Relaxed structures: TiNb5W2Al4

Shear strain was applied to TiNb5W2Al4 between [110] and [001]. The strain is the decrease of the right angle between them, in hundredths of a radian. Indices refer to the conventional cell of the ordered crystal (I4mm). On the tetragonal axes of the simpler crystal in which Nb and Ti aren't told apart, [001] is of the type <001> and [110] is of the type <100>. Only the atoms relaxed in the strained cells.

TiNb5W2Al4 (I4mm), relaxed in r2SCAN+SOC:
{"group": "I4mm", "cell": {"a": 4.742, "c": 17.753}, "sites": [["Al", "4b", 0, 0.5, 0.083], ["Al", "4b", 0, 0.5, 0.4166], ["Nb", "2a", 0, 0, 0.0003], ["Nb", "2a", 0, 0, 0.1667], ["Nb", "2a", 0, 0, 0.5007], ["Nb", "2a", 0, 0, 0.6653], ["Nb", "2a", 0, 0, 0.8344], ["Ti", "2a", 0, 0, 0.333], ["W", "4b", 0, 0.5, 0.2501]]}

TiNb5W2Al4 (I4mm), relaxed in HSE06:
{"group": "I4mm", "cell": {"a": 4.722, "c": 17.767}, "sites": [["Al", "4b", 0, 0.5, 0.0832], ["Al", "4b", 0, 0.5, 0.4167], ["Nb", "2a", 0, 0, 0.0003], ["Nb", "2a", 0, 0, 0.1671], ["Nb", "2a", 0, 0, 0.5007], ["Nb", "2a", 0, 0, 0.6654], ["Nb", "2a", 0, 0, 0.834], ["Ti", "2a", 0, 0, 0.3323], ["W", "4b", 0, 0.5, 0.2502]]}

TiNb5W2Al4 (I4mm), +1.2% shear strain between [110] and [001], relaxed in r2SCAN:
{"group": "Cm", "cell": {"a": 6.708, "b": 6.708, "c": 9.448, "beta": 110.1}, "sites": [["Al", "4b", 0.1662, 0.2499, 0.8334], ["Al", "4b", 0.3334, 0.2502, 0.166], ["Nb", "2a", 0.0003, 0, 0.0006], ["Nb", "2a", 0.0005, 0.5, 0.0015], ["Nb", "2a", 0.1651, 0.5, 0.3305], ["Nb", "2a", 0.1669, 0, 0.3333], ["Nb", "2a", 0.3344, 0.5, 0.6688], ["Ti", "2a", 0.3332, 0, 0.6661], ["W", "4b", 0.0002, 0.2499, 0.5003]]}

TiNb5W2Al4 (I4mm), +1.2% shear strain between [110] and [001], relaxed in PBEsol:
{"group": "Cm", "cell": {"a": 6.667, "b": 6.667, "c": 9.384, "beta": 110.12}, "sites": [["Al", "4b", 0.1663, 0.2499, 0.833], ["Al", "4b", 0.3333, 0.2501, 0.1662], ["Nb", "2a", 0.0003, 0, 0.0004], ["Nb", "2a", 0.0006, 0.5, 0.0017], ["Nb", "2a", 0.165, 0.5, 0.3306], ["Nb", "2a", 0.1668, 0, 0.3336], ["Nb", "2a", 0.3346, 0.5, 0.6688], ["Ti", "2a", 0.3332, 0, 0.6658], ["W", "4b", 0.0002, 0.2499, 0.5004]]}

TiNb5W2Al4 (I4mm), +1.2% shear strain between [110] and [001], relaxed in r2SCAN+SOC:
{"group": "Cm", "cell": {"a": 6.707, "b": 6.706, "c": 9.451, "beta": 110.09}, "sites": [["Al", "4b", 0.1662, 0.2499, 0.8333], ["Al", "4b", 0.3335, 0.2501, 0.1661], ["Nb", "2a", 0.0003, 0, 0.0005], ["Nb", "2a", 0.0005, 0.5, 0.0015], ["Nb", "2a", 0.1652, 0.5, 0.3305], ["Nb", "2a", 0.167, 0, 0.3335], ["Nb", "2a", 0.3343, 0.5, 0.6688], ["Ti", "2a", 0.3331, 0, 0.666], ["W", "4b", 0.0002, 0.2499, 0.5003]]}

TiNb5W2Al4 (I4mm), +1.2% shear strain between [110] and [001], relaxed in HSE06:
{"group": "Cm", "cell": {"a": 6.678, "b": 6.678, "c": 9.449, "beta": 110.01}, "sites": [["Al", "4b", 0.1659, 0.2496, 0.8335], ["Al", "4b", 0.334, 0.2499, 0.1663], ["Nb", "2a", 0.0001, 0, 0.0006], ["Nb", "2a", 0.0006, 0.5, 0.0014], ["Nb", "2a", 0.1658, 0.5, 0.3306], ["Nb", "2a", 0.1678, 0, 0.3342], ["Nb", "2a", 0.3335, 0.5, 0.6682], ["Ti", "2a", 0.332, 0, 0.6646], ["W", "4b", 0.0001, 0.2499, 0.5003]]}

TiNb5W2Al4 (I4mm), +2.4% shear strain between [110] and [001], relaxed in r2SCAN:
{"group": "Cm", "cell": {"a": 6.708, "b": 6.708, "c": 9.411, "beta": 109.5}, "sites": [["Al", "4b", 0.1662, 0.2498, 0.834], ["Al", "4b", 0.3341, 0.2503, 0.1666], ["Nb", "2a", 0.1655, 0, 0.3311], ["Nb", "2a", 0.3331, 0.5, 0.6668], ["Nb", "2a", 0.3352, 0, 0.6696], ["Nb", "2a", 0.4997, 0, 0.9985], ["Nb", "2a", 0.4998, 0.5, 0.9995], ["Ti", "2a", 0.1666, 0.5, 0.3338], ["W", "4b", 0.4998, 0.2502, 0.4997]]}

TiNb5W2Al4 (I4mm), +2.4% shear strain between [110] and [001], relaxed in PBEsol:
{"group": "Cm", "cell": {"a": 6.668, "b": 6.667, "c": 9.347, "beta": 109.51}, "sites": [["Al", "4b", 0.1665, 0.2501, 0.8338], ["Al", "4b", 0.3339, 0.2506, 0.167], ["Nb", "2a", 0.0001, 0, 0.9996], ["Nb", "2a", 0.1653, 0, 0.3311], ["Nb", "2a", 0.3334, 0.5, 0.6665], ["Nb", "2a", 0.3352, 0, 0.6694], ["Nb", "2a", 0.4992, 0, 0.9984], ["Ti", "2a", 0.1662, 0.5, 0.3341], ["W", "4b", 0.4998, 0.2502, 0.4996]]}

TiNb5W2Al4 (I4mm), +2.4% shear strain between [110] and [001], relaxed in r2SCAN+SOC:
{"group": "Cm", "cell": {"a": 6.707, "b": 6.706, "c": 9.414, "beta": 109.49}, "sites": [["Al", "4b", 0.1661, 0.2497, 0.8339], ["Al", "4b", 0.3342, 0.2502, 0.1668], ["Nb", "2a", 0.1655, 0, 0.3312], ["Nb", "2a", 0.3329, 0.5, 0.6666], ["Nb", "2a", 0.335, 0, 0.6695], ["Nb", "2a", 0.4996, 0.5, 0.9995], ["Nb", "2a", 0.4999, 0, 0.9985], ["Ti", "2a", 0.1667, 0.5, 0.3339], ["W", "4b", 0.4998, 0.2502, 0.4997]]}

TiNb5W2Al4 (I4mm), +2.4% shear strain between [110] and [001], relaxed in HSE06:
{"group": "Cm", "cell": {"a": 6.679, "b": 6.678, "c": 9.412, "beta": 109.4}, "sites": [["Al", "4b", 0.1653, 0.2502, 0.8337], ["Al", "4b", 0.3347, 0.2508, 0.1665], ["Nb", "2a", 0.0001, 0, 0.9994], ["Nb", "2a", 0.1668, 0, 0.3317], ["Nb", "2a", 0.3319, 0.5, 0.6659], ["Nb", "2a", 0.334, 0, 0.6695], ["Nb", "2a", 0.4995, 0, 0.9986], ["Ti", "2a", 0.1679, 0.5, 0.3353], ["W", "4b", 0.4999, 0.2502, 0.4997]]}

TiNb5W2Al4 (I4mm), +3.6% shear strain between [110] and [001], relaxed in r2SCAN:
{"group": "Cm", "cell": {"a": 6.709, "b": 6.708, "c": 9.374, "beta": 108.89}, "sites": [["Al", "4b", 0.166, 0.2497, 0.8341], ["Al", "4b", 0.3344, 0.2505, 0.1666], ["Nb", "2a", 0.1652, 0, 0.331], ["Nb", "2a", 0.3332, 0.5, 0.6669], ["Nb", "2a", 0.3356, 0, 0.6697], ["Nb", "2a", 0.4998, 0.5, 0.9995], ["Nb", "2a", 0.4998, 0, 0.9984], ["Ti", "2a", 0.1661, 0.5, 0.3337], ["W", "4b", 0.4998, 0.2503, 0.4997]]}

TiNb5W2Al4 (I4mm), +3.6% shear strain between [110] and [001], relaxed in PBEsol:
{"group": "Cm", "cell": {"a": 6.668, "b": 6.667, "c": 9.31, "beta": 108.91}, "sites": [["Al", "4b", 0.1664, 0.2502, 0.8338], ["Al", "4b", 0.334, 0.251, 0.1671], ["Nb", "2a", 0.0003, 0, 0.9996], ["Nb", "2a", 0.1651, 0, 0.331], ["Nb", "2a", 0.3338, 0.5, 0.6665], ["Nb", "2a", 0.3357, 0, 0.6695], ["Nb", "2a", 0.4992, 0, 0.9984], ["Ti", "2a", 0.1656, 0.5, 0.334], ["W", "4b", 0.4998, 0.2502, 0.4996]]}

TiNb5W2Al4 (I4mm), +3.6% shear strain between [110] and [001], relaxed in r2SCAN+SOC:
{"group": "Cm", "cell": {"a": 6.708, "b": 6.706, "c": 9.376, "beta": 108.88}, "sites": [["Al", "4b", 0.1658, 0.2497, 0.8339], ["Al", "4b", 0.3346, 0.2504, 0.1668], ["Nb", "2a", 0.1654, 0, 0.331], ["Nb", "2a", 0.333, 0.5, 0.6667], ["Nb", "2a", 0.3353, 0, 0.6696], ["Nb", "2a", 0.4997, 0.5, 0.9995], ["Nb", "2a", 0.5, 0, 0.9985], ["Ti", "2a", 0.1663, 0.5, 0.3338], ["W", "4b", 0.4998, 0.2503, 0.4997]]}

TiNb5W2Al4 (I4mm), +3.6% shear strain between [110] and [001], relaxed in HSE06:
{"group": "Cm", "cell": {"a": 6.679, "b": 6.678, "c": 9.375, "beta": 108.79}, "sites": [["Al", "4b", 0.1649, 0.2501, 0.8337], ["Al", "4b", 0.3351, 0.251, 0.1666], ["Nb", "2a", 0.0002, 0, 0.9995], ["Nb", "2a", 0.1666, 0, 0.3316], ["Nb", "2a", 0.3319, 0.5, 0.666], ["Nb", "2a", 0.3343, 0, 0.6696], ["Nb", "2a", 0.4996, 0, 0.9985], ["Ti", "2a", 0.1675, 0.5, 0.3351], ["W", "4b", 0.4999, 0.2503, 0.4996]]}
